Relaxed structures: CaCeCuO4

In CaCeCuO4, every Cu atom was replaced by Fe, Co or Zn. Each began in the structure of CaCeCuO4, and the atoms and the lattice relaxed within its symmetry.

CaCeCuO4 (Aem2), unstable to distortion according to a learned potential, relaxed in PBEsol (CP2K):
{"group": "Aem2", "cell": {"a": 5.545, "b": 5.193, "c": 12.127}, "sites": [["Ca", "4c", 0.2686, 0.25, 0.1113], ["Ce", "4c", 0.2239, 0.25, 0.3911], ["Cu", "4c", 0.2534, 0.25, 0.7431], ["O", "4a", 0, 0, 0.2385], ["O", "4b", 0.5, 0, 0.2747], ["O", "4c", 0.1596, 0.25, 0.934], ["O", "4c", 0.3228, 0.25, 0.5573]]}
